Relaxed structures: SrIr2SnSb

The amount of As in SrIr2SnSb was varied, by putting it in place of one Sn atom in cells of 40 and 20 atoms. In each cell the atoms and the lattice relaxed.

SrIr2SnSb (P4/nmm), relaxed in PBEsol:
{"group": "P4/nmm", "origin": 2, "cell": {"a": 4.41, "c": 11.075}, "sites": [["Ir", "2a", 0.25, 0.75, 0], ["Ir", "2c", 0.25, 0.25, 0.3654], ["Sb", "2c", 0.25, 0.25, 0.1321], ["Sn", "2b", 0.25, 0.75, 0.5], ["Sr", "2c", 0.25, 0.25, 0.7501]]}

SrIr2SnSb (P4/nmm), relaxed in HSE06:
{"group": "P4/nmm", "origin": 2, "cell": {"a": 4.414, "c": 11.113}, "sites": [["Ir", "2a", 0.25, 0.75, 0], ["Ir", "2c", 0.25, 0.25, 0.3654], ["Sb", "2c", 0.25, 0.25, 0.132], ["Sn", "2b", 0.25, 0.75, 0.5], ["Sr", "2c", 0.25, 0.25, 0.7499]]}

As substituting for Sn in SrIr2SnSb (P4/nmm), 12.5% As, relaxed in r2SCAN:
{"group": "I-4m2", "cell": {"a": 8.893, "c": 21.985}, "sites": [["As", "2a", 0, 0, 0], ["Ir", "2c", 0, 0.5, 0.25], ["Ir", "2d", 0, 0.5, 0.75], ["Ir", "4e", 0, 0, 0.2498], ["Ir", "8h", 0.2493, 0.2507, 0.75], ["Ir", "8i", 0, 0.2358, 0.936], ["Ir", "8i", 0, 0.2518, 0.4335], ["Sb", "8i", 0, 0.2499, 0.3158], ["Sb", "8i", 0, 0.2514, 0.8173], ["Sn", "2b", 0, 0, 0.5], ["Sn", "4f", 0, 0.5, 0.5034], ["Sn", "8g", 0.2488, 0.2488, 0.5], ["Sr", "8i", 0, 0.2496, 0.1234], ["Sr", "8i", 0, 0.2501, 0.6254]]}

As substituting for Sn in SrIr2SnSb (P4/nmm), 12.5% As, relaxed in PBEsol:
{"group": "I-4m2", "cell": {"a": 8.822, "c": 21.952}, "sites": [["As", "2a", 0, 0, 0], ["Ir", "2c", 0, 0.5, 0.25], ["Ir", "2d", 0, 0.5, 0.75], ["Ir", "4e", 0, 0, 0.2498], ["Ir", "8h", 0.2493, 0.2507, 0.75], ["Ir", "8i", 0, 0.235, 0.9355], ["Ir", "8i", 0, 0.252, 0.4333], ["Sb", "8i", 0, 0.2499, 0.316], ["Sb", "8i", 0, 0.2513, 0.8174], ["Sn", "2b", 0, 0, 0.5], ["Sn", "4f", 0, 0.5, 0.5037], ["Sn", "8g", 0.2491, 0.2491, 0.5], ["Sr", "8i", 0, 0.25, 0.6252], ["Sr", "8i", 0, 0.2501, 0.1235]]}

As substituting for Sn in SrIr2SnSb (P4/nmm), 12.5% As, relaxed in HSE06:
{"group": "I-4m2", "cell": {"a": 8.832, "c": 22.009}, "sites": [["As", "2a", 0, 0, 0], ["Ir", "2c", 0, 0.5, 0.25], ["Ir", "2d", 0, 0.5, 0.75], ["Ir", "4e", 0, 0, 0.2499], ["Ir", "8h", 0.2496, 0.2504, 0.75], ["Ir", "8i", 0, 0.235, 0.9356], ["Ir", "8i", 0, 0.2524, 0.4335], ["Sb", "8i", 0, 0.2496, 0.316], ["Sb", "8i", 0, 0.2518, 0.8173], ["Sn", "2b", 0, 0, 0.5], ["Sn", "4f", 0, 0.5, 0.5041], ["Sn", "8g", 0.2493, 0.2493, 0.5], ["Sr", "8i", 0, 0.2497, 0.1234], ["Sr", "8i", 0, 0.2503, 0.6251]]}

As substituting for Sn in SrIr2SnSb (P4/nmm), 25% As, relaxed in r2SCAN:
{"group": "I-42m", "cell": {"a": 6.282, "c": 21.833}, "sites": [["As", "2a", 0, 0, 0], ["Ir", "4d", 0, 0.5, 0.25], ["Ir", "4e", 0, 0, 0.2498], ["Ir", "8i", 0.238, 0.238, 0.9361], ["Sb", "8i", 0.2493, 0.2493, 0.3172], ["Sn", "2b", 0, 0, 0.5], ["Sn", "4c", 0, 0.5, 0], ["Sr", "8i", 0.2499, 0.2499, 0.6235]]}

As substituting for Sn in SrIr2SnSb (P4/nmm), 25% As, relaxed in PBEsol:
{"group": "I-42m", "cell": {"a": 6.232, "c": 21.802}, "sites": [["As", "2a", 0, 0, 0], ["Ir", "4d", 0, 0.5, 0.25], ["Ir", "4e", 0, 0, 0.2499], ["Ir", "8i", 0.2373, 0.2373, 0.9357], ["Sb", "8i", 0.2496, 0.2496, 0.3174], ["Sn", "2b", 0, 0, 0.5], ["Sn", "4c", 0, 0.5, 0], ["Sr", "8i", 0.2495, 0.2495, 0.6235]]}

As substituting for Sn in SrIr2SnSb (P4/nmm), 25% As, relaxed in HSE06:
{"group": "I-42m", "cell": {"a": 6.24, "c": 21.84}, "sites": [["As", "2a", 0, 0, 0], ["Ir", "4d", 0, 0.5, 0.25], ["Ir", "4e", 0, 0, 0.2496], ["Ir", "8i", 0.2377, 0.2377, 0.9358], ["Sb", "8i", 0.2491, 0.2491, 0.3173], ["Sn", "2b", 0, 0, 0.5], ["Sn", "4c", 0, 0.5, 0], ["Sr", "8i", 0.2496, 0.2496, 0.6234]]}
